Crystal record: WNb3Te8 (Imm2)

This crystal was derived from WMo3Te8 (Imm2; itself made from MoTe2 by substitution) by replacing Mo by Nb.

Method
The geometry is from rev-vdW-DF2 (VASP, 450 eV cutoff) under symmetry constraints.

Computing times, on virtual CPUs of a shared server
Method | k-points | One run
rev-vdW-DF2 (VASP) | 9×9×9 | 4.2 min on 16 CPUs
One run is the wall time to compute the 12-atom cell from scratch, at fixed geometry with those k-points, plus any analysis of its bands, orbitals and charges, which differs between methods.

The density of states is a broadened average over interpolated bands, and can be 20% or more from the value at the Fermi level itself. The orbitals' densities at the program's own Fermi level add up to more than the rev-vdW-DF2 density of states. Two such values in three are over 10% too low, and some by half.

Structure
The crystal is orthorhombic (Imm2). Its primitive cell in POSCAR format:
WNb3Te8
1.0
0 3.6337 0
0 0 -6.2808
-13.8335 -1.8168 -3.1404
Nb Te W
3 8 1
Direct
0.25 0.416 0.5001
0 0.3182 0
0.75 0.9161 0.4999
0.6829 0.6494 0.3658
0.9367 0.7334 0.8734
0.0633 0.6068 0.1266
0.817 0.5158 0.634
0.183 0.1498 0.366
0.4319 0.2329 0.8639
0.5681 0.0968 0.1361
0.3171 0.0152 0.6342
0.5 0.8496 0

Properties
Method | Formation energy (eV/atom) | Volume per atom (Å³) | Density of states within 0.4 eV of E_F (states/eV per atom)
rev-vdW-DF2 | −0.336 | 26.31 | 0.65

It has no band gap in rev-vdW-DF2, and the states at the Fermi level are mainly Nb d and Te p.